Relaxed structures: Ca2InBi5

One point defect at a time was put into Ca2InBi5: Ca-on-In antisite; Ca-on-Bi antisite (next to 6 Bi, 4 Ca and 2 In); In interstitial. The perfect cell has 32 atoms. Its lattice was held, and the atoms relaxed.

Ca2InBi5 (I4/mmm), relaxed in r2SCAN:
{"group": "I4/mmm", "cell": {"a": 7.156, "c": 9.401}, "sites": [["Bi", "2b", 0, 0, 0.5], ["Bi", "8f", 0.25, 0.25, 0.25], ["Ca", "4c", 0, 0.5, 0], ["In", "2a", 0, 0, 0]]}

Ca2InBi5 (I4/mmm), relaxed in PBEsol:
{"group": "I4/mmm", "cell": {"a": 7.036, "c": 9.387}, "sites": [["Bi", "2b", 0, 0, 0.5], ["Bi", "8f", 0.25, 0.25, 0.25], ["Ca", "4c", 0, 0.5, 0], ["In", "2a", 0, 0, 0]]}

Ca2InBi5 (I4/mmm), relaxed in r2SCAN+D3(BJ):
{"group": "I4/mmm", "cell": {"a": 7.107, "c": 9.299}, "sites": [["Bi", "2b", 0, 0, 0.5], ["Bi", "8f", 0.25, 0.25, 0.25], ["Ca", "4c", 0, 0.5, 0], ["In", "2a", 0, 0, 0]]}

A neutral Ca-on-In antisite in Ca2InBi5 (I4/mmm), 32-atom cell, relaxed in r2SCAN:
{"group": "I4/mmm", "cell": {"a": 10.12, "c": 18.801}, "sites": [["Bi", "4c", 0, 0.5, 0], ["Bi", "4e", 0, 0, 0.2494], ["Bi", "16n", 0, 0.2468, 0.1207], ["Bi", "16n", 0, 0.2501, 0.3715], ["Ca", "2a", 0, 0, 0], ["Ca", "8f", 0.25, 0.25, 0.25], ["Ca", "8h", 0.2359, 0.2359, 0.5], ["In", "2b", 0, 0, 0.5], ["In", "4d", 0, 0.5, 0.25]]}

A neutral Ca-on-In antisite in Ca2InBi5 (I4/mmm), 32-atom cell, relaxed in PBEsol:
{"group": "I4/mmm", "cell": {"a": 9.951, "c": 18.773}, "sites": [["Bi", "4c", 0, 0.5, 0], ["Bi", "4e", 0, 0, 0.2477], ["Bi", "16n", 0, 0.2485, 0.121], ["Bi", "16n", 0, 0.2493, 0.3718], ["Ca", "2a", 0, 0, 0], ["Ca", "8f", 0.25, 0.25, 0.25], ["Ca", "8h", 0.2363, 0.2363, 0.5], ["In", "2b", 0, 0, 0.5], ["In", "4d", 0, 0.5, 0.25]]}

A neutral Ca-on-Bi antisite (next to 6 Bi, 4 Ca and 2 In) in Ca2InBi5 (I4/mmm), 32-atom cell, relaxed in r2SCAN:
{"group": "C2/m", "cell": {"a": 21.352, "b": 10.12, "c": 10.12, "beta": 118.29}, "sites": [["Bi", "2a", 0, 0, 0], ["Bi", "2c", 0, 0, 0.5], ["Bi", "2d", 0, 0.5, 0.5], ["Bi", "4e", 0.25, 0.25, 0], ["Bi", "4f", 0.25, 0.25, 0.5], ["Bi", "4i", 0.1215, 0.5, 0.3591], ["Bi", "4i", 0.1224, 0, 0.8657], ["Bi", "4i", 0.2395, 0.5, 0.7541], ["Bi", "4i", 0.2481, 0, 0.7473], ["Bi", "8j", 0.0024, 0.2595, 0.7717], ["Ca", "2b", 0, 0.5, 0], ["Ca", "8j", 0.1185, 0.25, 0.6134], ["Ca", "8j", 0.1354, 0.2285, 0.137], ["In", "4i", 0.1212, 0, 0.3759], ["In", "4i", 0.1259, 0.5, 0.8847]]}

A neutral Ca-on-Bi antisite (next to 6 Bi, 4 Ca and 2 In) in Ca2InBi5 (I4/mmm), 32-atom cell, relaxed in PBEsol:
{"group": "C2/m", "cell": {"a": 21.248, "b": 9.951, "c": 9.951, "beta": 117.93}, "sites": [["Bi", "2a", 0, 0, 0], ["Bi", "2c", 0, 0, 0.5], ["Bi", "2d", 0, 0.5, 0.5], ["Bi", "4e", 0.25, 0.25, 0], ["Bi", "4f", 0.25, 0.25, 0.5], ["Bi", "4i", 0.1215, 0.5, 0.3604], ["Bi", "4i", 0.1234, 0, 0.8692], ["Bi", "4i", 0.2424, 0.5, 0.7503], ["Bi", "4i", 0.2484, 0, 0.7486], ["Bi", "8j", 0.0017, 0.2555, 0.7656], ["Ca", "2b", 0, 0.5, 0], ["Ca", "8j", 0.1206, 0.2498, 0.6167], ["Ca", "8j", 0.1338, 0.2324, 0.135], ["In", "4i", 0.1229, 0, 0.3761], ["In", "4i", 0.1254, 0.5, 0.8822]]}

A neutral In interstitial in Ca2InBi5 (I4/mmm), 32-atom cell, relaxed in r2SCAN:
{"group": "I4/mmm", "cell": {"a": 10.12, "c": 18.801}, "sites": [["Bi", "4c", 0, 0.5, 0], ["Bi", "4e", 0, 0, 0.2467], ["Bi", "16n", 0, 0.2387, 0.3761], ["Bi", "16n", 0, 0.2747, 0.1303], ["Ca", "8f", 0.25, 0.25, 0.25], ["Ca", "8h", 0.2449, 0.2449, 0], ["In", "2b", 0, 0, 0.5], ["In", "4d", 0, 0.5, 0.25], ["In", "4e", 0, 0, 0.0718]]}

A neutral In interstitial in Ca2InBi5 (I4/mmm), 32-atom cell, relaxed in PBEsol:
{"group": "I4/mmm", "cell": {"a": 9.951, "c": 18.773}, "sites": [["Bi", "4c", 0, 0.5, 0], ["Bi", "4e", 0, 0, 0.2469], ["Bi", "16n", 0, 0.2405, 0.3763], ["Bi", "16n", 0, 0.2746, 0.1311], ["Ca", "8f", 0.25, 0.25, 0.25], ["Ca", "8h", 0.2429, 0.2429, 0], ["In", "2b", 0, 0, 0.5], ["In", "4d", 0, 0.5, 0.25], ["In", "4e", 0, 0, 0.071]]}

A neutral In interstitial in Ca2InBi5 (I4/mmm), 32-atom cell, relaxed in r2SCAN+D3(BJ):
{"group": "I4/mmm", "cell": {"a": 10.05, "c": 18.599}, "sites": [["Bi", "4c", 0, 0.5, 0], ["Bi", "4e", 0, 0, 0.2532], ["Bi", "16n", 0, 0.2391, 0.1236], ["Bi", "16n", 0, 0.2747, 0.3693], ["Ca", "8f", 0.25, 0.25, 0.25], ["Ca", "8h", 0.2441, 0.2441, 0.5], ["In", "2a", 0, 0, 0], ["In", "4d", 0, 0.5, 0.25], ["In", "4e", 0, 0, 0.4281]]}
